Relaxed structures: Ti4TaV3Mn2

A uniaxial stress strained Ti4TaV3Mn2 along [100]. Positive strain is tensile. Indices refer to the conventional cell of the ordered crystal (Amm2). On the tetragonal axes of the simpler crystal in which Ta and V aren't told apart, [100] is of the type <110>. The atoms and the rest of the lattice relaxed, so that the only stress is the imposed one.

Ti4TaV3Mn2 (Amm2), relaxed in r2SCAN (our DFT code):
{"group": "Amm2", "cell": {"a": 4.345, "b": 4.345, "c": 15.372}, "sites": [["Mn", "2a", 0, 0, 0.9998], ["Mn", "2b", 0.5, 0, 0.4988], ["Ta", "2a", 0, 0, 0.2069], ["Ti", "2a", 0, 0, 0.4074], ["Ti", "2a", 0, 0, 0.5902], ["Ti", "2b", 0.5, 0, 0.0899], ["Ti", "2b", 0.5, 0, 0.9062], ["V", "2a", 0, 0, 0.7938], ["V", "2b", 0.5, 0, 0.2937], ["V", "2b", 0.5, 0, 0.7133]]}

Ti4TaV3Mn2 (Amm2), relaxed in PBEsol (our DFT code):
{"group": "Amm2", "cell": {"a": 4.301, "b": 4.302, "c": 15.239}, "sites": [["Mn", "2a", 0, 0, 0.9997], ["Mn", "2b", 0.5, 0, 0.4988], ["Ta", "2a", 0, 0, 0.2058], ["Ti", "2a", 0, 0, 0.407], ["Ti", "2a", 0, 0, 0.5908], ["Ti", "2b", 0.5, 0, 0.0904], ["Ti", "2b", 0.5, 0, 0.9056], ["V", "2a", 0, 0, 0.7953], ["V", "2b", 0.5, 0, 0.2952], ["V", "2b", 0.5, 0, 0.7115]]}

Ti4TaV3Mn2 (Amm2), relaxed in BEEF-vdW (VASP):
{"group": "Amm2", "cell": {"a": 4.362, "b": 4.361, "c": 15.435}, "sites": [["Mn", "2a", 0, 0, 0.0001], ["Mn", "2b", 0.5, 0, 0.5014], ["Ta", "2a", 0, 0, 0.7942], ["Ti", "2a", 0, 0, 0.4095], ["Ti", "2a", 0, 0, 0.5933], ["Ti", "2b", 0.5, 0, 0.0943], ["Ti", "2b", 0.5, 0, 0.9098], ["V", "2a", 0, 0, 0.2045], ["V", "2b", 0.5, 0, 0.2884], ["V", "2b", 0.5, 0, 0.7045]]}

Ti4TaV3Mn2 (Amm2), relaxed in r2SCAN+SOC (our DFT code):
{"group": "Amm2", "cell": {"a": 4.343, "b": 4.344, "c": 15.374}, "sites": [["Mn", "2a", 0, 0, 0], ["Mn", "2b", 0.5, 0, 0.4988], ["Ta", "2a", 0, 0, 0.2068], ["Ti", "2a", 0, 0, 0.4073], ["Ti", "2a", 0, 0, 0.5902], ["Ti", "2b", 0.5, 0, 0.0899], ["Ti", "2b", 0.5, 0, 0.9062], ["V", "2a", 0, 0, 0.7939], ["V", "2b", 0.5, 0, 0.2938], ["V", "2b", 0.5, 0, 0.7132]]}

Ti4TaV3Mn2 (Amm2), +1% uniaxial strain along [100], relaxed in r2SCAN (our DFT code):
{"group": "Amm2", "cell": {"a": 4.388, "b": 4.326, "c": 15.339}, "sites": [["Mn", "2a", 0, 0, 0.0002], ["Mn", "2b", 0.5, 0, 0.5012], ["Ta", "2a", 0, 0, 0.7931], ["Ti", "2a", 0, 0, 0.4098], ["Ti", "2a", 0, 0, 0.5927], ["Ti", "2b", 0.5, 0, 0.0938], ["Ti", "2b", 0.5, 0, 0.9099], ["V", "2a", 0, 0, 0.2059], ["V", "2b", 0.5, 0, 0.2866], ["V", "2b", 0.5, 0, 0.7068]]}

Ti4TaV3Mn2 (Amm2), +1% uniaxial strain along [100], relaxed in PBEsol (our DFT code):
{"group": "Amm2", "cell": {"a": 4.347, "b": 4.278, "c": 15.209}, "sites": [["Mn", "2a", 0, 0, 0.0003], ["Mn", "2b", 0.5, 0, 0.5012], ["Ta", "2a", 0, 0, 0.7942], ["Ti", "2a", 0, 0, 0.4093], ["Ti", "2a", 0, 0, 0.5931], ["Ti", "2b", 0.5, 0, 0.0944], ["Ti", "2b", 0.5, 0, 0.9094], ["V", "2a", 0, 0, 0.2043], ["V", "2b", 0.5, 0, 0.2884], ["V", "2b", 0.5, 0, 0.7054]]}

Ti4TaV3Mn2 (Amm2), +1% uniaxial strain along [100], relaxed in BEEF-vdW (VASP):
{"group": "Amm2", "cell": {"a": 4.406, "b": 4.341, "c": 15.401}, "sites": [["Mn", "2a", 0, 0, 0.9998], ["Mn", "2b", 0.5, 0, 0.4986], ["Ta", "2a", 0, 0, 0.2059], ["Ti", "2a", 0, 0, 0.4066], ["Ti", "2a", 0, 0, 0.5905], ["Ti", "2b", 0.5, 0, 0.0905], ["Ti", "2b", 0.5, 0, 0.9057], ["V", "2a", 0, 0, 0.7958], ["V", "2b", 0.5, 0, 0.2949], ["V", "2b", 0.5, 0, 0.7117]]}

Ti4TaV3Mn2 (Amm2), +1% uniaxial strain along [100], relaxed in r2SCAN+SOC (our DFT code):
{"group": "Amm2", "cell": {"a": 4.386, "b": 4.325, "c": 15.34}, "sites": [["Mn", "2a", 0, 0, 0.0001], ["Mn", "2b", 0.5, 0, 0.5012], ["Ta", "2a", 0, 0, 0.7932], ["Ti", "2a", 0, 0, 0.4098], ["Ti", "2a", 0, 0, 0.5928], ["Ti", "2b", 0.5, 0, 0.0938], ["Ti", "2b", 0.5, 0, 0.9099], ["V", "2a", 0, 0, 0.2058], ["V", "2b", 0.5, 0, 0.2867], ["V", "2b", 0.5, 0, 0.7067]]}

Ti4TaV3Mn2 (Amm2), +1% uniaxial strain along [100], relaxed in HSE06 (our DFT code):
{"group": "Amm2", "cell": {"a": 4.395, "b": 4.333, "c": 15.308}, "sites": [["Mn", "2a", 0, 0, 0.9997], ["Mn", "2b", 0.5, 0, 0.499], ["Ta", "2a", 0, 0, 0.2082], ["Ti", "2a", 0, 0, 0.4073], ["Ti", "2a", 0, 0, 0.589], ["Ti", "2b", 0.5, 0, 0.0893], ["Ti", "2b", 0.5, 0, 0.9064], ["V", "2a", 0, 0, 0.7916], ["V", "2b", 0.5, 0, 0.2897], ["V", "2b", 0.5, 0, 0.7197]]}

Ti4TaV3Mn2 (Amm2), +2% uniaxial strain along [100], relaxed in r2SCAN (our DFT code):
{"group": "Amm2", "cell": {"a": 4.431, "b": 4.308, "c": 15.303}, "sites": [["Mn", "2a", 0, 0, 0.0003], ["Mn", "2b", 0.5, 0, 0.5011], ["Ta", "2a", 0, 0, 0.7932], ["Ti", "2a", 0, 0, 0.4098], ["Ti", "2a", 0, 0, 0.5928], ["Ti", "2b", 0.5, 0, 0.0939], ["Ti", "2b", 0.5, 0, 0.9096], ["V", "2a", 0, 0, 0.2055], ["V", "2b", 0.5, 0, 0.2865], ["V", "2b", 0.5, 0, 0.7073]]}

Ti4TaV3Mn2 (Amm2), +2% uniaxial strain along [100], relaxed in PBEsol (our DFT code):
{"group": "Amm2", "cell": {"a": 4.39, "b": 4.257, "c": 15.181}, "sites": [["Mn", "2a", 0, 0, 0.0004], ["Mn", "2b", 0.5, 0, 0.5011], ["Ta", "2a", 0, 0, 0.7943], ["Ti", "2a", 0, 0, 0.4094], ["Ti", "2a", 0, 0, 0.5932], ["Ti", "2b", 0.5, 0, 0.0944], ["Ti", "2b", 0.5, 0, 0.9091], ["V", "2a", 0, 0, 0.2039], ["V", "2b", 0.5, 0, 0.2884], ["V", "2b", 0.5, 0, 0.7058]]}

Ti4TaV3Mn2 (Amm2), +2% uniaxial strain along [100], relaxed in BEEF-vdW (VASP):
{"group": "Amm2", "cell": {"a": 4.45, "b": 4.321, "c": 15.369}, "sites": [["Mn", "2a", 0, 0, 0.0002], ["Mn", "2b", 0.5, 0, 0.5013], ["Ta", "2a", 0, 0, 0.7942], ["Ti", "2a", 0, 0, 0.4096], ["Ti", "2a", 0, 0, 0.5935], ["Ti", "2b", 0.5, 0, 0.0943], ["Ti", "2b", 0.5, 0, 0.9092], ["V", "2a", 0, 0, 0.2038], ["V", "2b", 0.5, 0, 0.2882], ["V", "2b", 0.5, 0, 0.7056]]}

Ti4TaV3Mn2 (Amm2), +2% uniaxial strain along [100], relaxed in r2SCAN+SOC (our DFT code):
{"group": "Amm2", "cell": {"a": 4.43, "b": 4.306, "c": 15.307}, "sites": [["Mn", "2a", 0, 0, 0.0001], ["Mn", "2b", 0.5, 0, 0.5011], ["Ta", "2a", 0, 0, 0.7932], ["Ti", "2a", 0, 0, 0.4098], ["Ti", "2a", 0, 0, 0.5929], ["Ti", "2b", 0.5, 0, 0.0939], ["Ti", "2b", 0.5, 0, 0.9096], ["V", "2a", 0, 0, 0.2055], ["V", "2b", 0.5, 0, 0.2866], ["V", "2b", 0.5, 0, 0.7072]]}

Ti4TaV3Mn2 (Amm2), +2% uniaxial strain along [100], relaxed in HSE06 (our DFT code):
{"group": "Amm2", "cell": {"a": 4.439, "b": 4.317, "c": 15.267}, "sites": [["Mn", "2a", 0, 0, 0.9998], ["Mn", "2b", 0.5, 0, 0.499], ["Ta", "2a", 0, 0, 0.2084], ["Ti", "2a", 0, 0, 0.4071], ["Ti", "2a", 0, 0, 0.589], ["Ti", "2b", 0.5, 0, 0.0898], ["Ti", "2b", 0.5, 0, 0.9064], ["V", "2a", 0, 0, 0.7923], ["V", "2b", 0.5, 0, 0.2886], ["V", "2b", 0.5, 0, 0.7195]]}

Ti4TaV3Mn2 (Amm2), +3% uniaxial strain along [100], relaxed in r2SCAN (our DFT code):
{"group": "Amm2", "cell": {"a": 4.474, "b": 4.289, "c": 15.269}, "sites": [["Mn", "2a", 0, 0, 0.9997], ["Mn", "2b", 0.5, 0, 0.4989], ["Ta", "2a", 0, 0, 0.2068], ["Ti", "2a", 0, 0, 0.407], ["Ti", "2a", 0, 0, 0.5903], ["Ti", "2b", 0.5, 0, 0.0907], ["Ti", "2b", 0.5, 0, 0.9061], ["V", "2a", 0, 0, 0.7948], ["V", "2b", 0.5, 0, 0.2921], ["V", "2b", 0.5, 0, 0.7137]]}

Ti4TaV3Mn2 (Amm2), +3% uniaxial strain along [100], relaxed in PBEsol (our DFT code):
{"group": "Amm2", "cell": {"a": 4.433, "b": 4.233, "c": 15.161}, "sites": [["Mn", "2a", 0, 0, 0.0005], ["Mn", "2b", 0.5, 0, 0.501], ["Ta", "2a", 0, 0, 0.7944], ["Ti", "2a", 0, 0, 0.4094], ["Ti", "2a", 0, 0, 0.5933], ["Ti", "2b", 0.5, 0, 0.0944], ["Ti", "2b", 0.5, 0, 0.9089], ["V", "2a", 0, 0, 0.2034], ["V", "2b", 0.5, 0, 0.2883], ["V", "2b", 0.5, 0, 0.7063]]}

Ti4TaV3Mn2 (Amm2), +3% uniaxial strain along [100], relaxed in BEEF-vdW (VASP):
{"group": "Amm2", "cell": {"a": 4.493, "b": 4.301, "c": 15.343}, "sites": [["Mn", "2a", 0, 0, 0.9997], ["Mn", "2b", 0.5, 0, 0.4987], ["Ta", "2a", 0, 0, 0.2058], ["Ti", "2a", 0, 0, 0.4064], ["Ti", "2a", 0, 0, 0.5904], ["Ti", "2b", 0.5, 0, 0.0911], ["Ti", "2b", 0.5, 0, 0.9057], ["V", "2a", 0, 0, 0.7966], ["V", "2b", 0.5, 0, 0.294], ["V", "2b", 0.5, 0, 0.7117]]}

Ti4TaV3Mn2 (Amm2), +3% uniaxial strain along [100], relaxed in r2SCAN+SOC (our DFT code):
{"group": "Amm2", "cell": {"a": 4.473, "b": 4.287, "c": 15.272}, "sites": [["Mn", "2a", 0, 0, 0.0002], ["Mn", "2b", 0.5, 0, 0.5011], ["Ta", "2a", 0, 0, 0.7933], ["Ti", "2a", 0, 0, 0.4098], ["Ti", "2a", 0, 0, 0.5931], ["Ti", "2b", 0.5, 0, 0.0939], ["Ti", "2b", 0.5, 0, 0.9093], ["V", "2a", 0, 0, 0.2052], ["V", "2b", 0.5, 0, 0.2865], ["V", "2b", 0.5, 0, 0.7077]]}

Ti4TaV3Mn2 (Amm2), +3% uniaxial strain along [100], relaxed in HSE06 (our DFT code):
{"group": "Amm2", "cell": {"a": 4.482, "b": 4.306, "c": 15.209}, "sites": [["Mn", "2a", 0, 0, 0.9999], ["Mn", "2b", 0.5, 0, 0.499], ["Ta", "2a", 0, 0, 0.2088], ["Ti", "2a", 0, 0, 0.4069], ["Ti", "2a", 0, 0, 0.5891], ["Ti", "2b", 0.5, 0, 0.0904], ["Ti", "2b", 0.5, 0, 0.9064], ["V", "2a", 0, 0, 0.7929], ["V", "2b", 0.5, 0, 0.2872], ["V", "2b", 0.5, 0, 0.7195]]}

Ti4TaV3Mn2 (Amm2), +3% uniaxial strain along [100], other dimensions held, relaxed in r2SCAN (our DFT code):
{"group": "Amm2", "cell": {"a": 4.474, "b": 4.346, "c": 15.373}, "sites": [["Mn", "2a", 0, 0, 0.0002], ["Mn", "2b", 0.5, 0, 0.5012], ["Ta", "2a", 0, 0, 0.7928], ["Ti", "2a", 0, 0, 0.4098], ["Ti", "2a", 0, 0, 0.5928], ["Ti", "2b", 0.5, 0, 0.0938], ["Ti", "2b", 0.5, 0, 0.9095], ["V", "2a", 0, 0, 0.2061], ["V", "2b", 0.5, 0, 0.2856], ["V", "2b", 0.5, 0, 0.7081]]}

Ti4TaV3Mn2 (Amm2), +3% uniaxial strain along [100], other dimensions held, relaxed in PBEsol (our DFT code):
{"group": "Amm2", "cell": {"a": 4.433, "b": 4.299, "c": 15.238}, "sites": [["Mn", "2a", 0, 0, 0.0003], ["Mn", "2b", 0.5, 0, 0.5013], ["Ta", "2a", 0, 0, 0.794], ["Ti", "2a", 0, 0, 0.4093], ["Ti", "2a", 0, 0, 0.5931], ["Ti", "2b", 0.5, 0, 0.0943], ["Ti", "2b", 0.5, 0, 0.9091], ["V", "2a", 0, 0, 0.2046], ["V", "2b", 0.5, 0, 0.2875], ["V", "2b", 0.5, 0, 0.7065]]}

Ti4TaV3Mn2 (Amm2), +3% uniaxial strain along [100], other dimensions held, relaxed in BEEF-vdW (VASP):
{"group": "Amm2", "cell": {"a": 4.493, "b": 4.36, "c": 15.437}, "sites": [["Mn", "2a", 0, 0, 0.0001], ["Mn", "2b", 0.5, 0, 0.5015], ["Ta", "2a", 0, 0, 0.7939], ["Ti", "2a", 0, 0, 0.4095], ["Ti", "2a", 0, 0, 0.5935], ["Ti", "2b", 0.5, 0, 0.0943], ["Ti", "2b", 0.5, 0, 0.9091], ["V", "2a", 0, 0, 0.2044], ["V", "2b", 0.5, 0, 0.2875], ["V", "2b", 0.5, 0, 0.7062]]}

Ti4TaV3Mn2 (Amm2), +3% uniaxial strain along [100], other dimensions held, relaxed in r2SCAN+SOC (our DFT code):
{"group": "Amm2", "cell": {"a": 4.473, "b": 4.344, "c": 15.373}, "sites": [["Mn", "2a", 0, 0, 0], ["Mn", "2b", 0.5, 0, 0.5012], ["Ta", "2a", 0, 0, 0.7929], ["Ti", "2a", 0, 0, 0.4098], ["Ti", "2a", 0, 0, 0.5929], ["Ti", "2b", 0.5, 0, 0.0938], ["Ti", "2b", 0.5, 0, 0.9095], ["V", "2a", 0, 0, 0.2061], ["V", "2b", 0.5, 0, 0.2858], ["V", "2b", 0.5, 0, 0.708]]}

Ti4TaV3Mn2 (Amm2), +3% uniaxial strain along [100], other dimensions held, relaxed in HSE06 (our DFT code):
{"group": "Amm2", "cell": {"a": 4.482, "b": 4.351, "c": 15.343}, "sites": [["Mn", "2a", 0, 0, 0], ["Mn", "2b", 0.5, 0, 0.501], ["Ta", "2a", 0, 0, 0.7906], ["Ti", "2a", 0, 0, 0.4111], ["Ti", "2a", 0, 0, 0.5929], ["Ti", "2b", 0.5, 0, 0.0935], ["Ti", "2b", 0.5, 0, 0.9101], ["V", "2a", 0, 0, 0.2081], ["V", "2b", 0.5, 0, 0.2802], ["V", "2b", 0.5, 0, 0.7126]]}
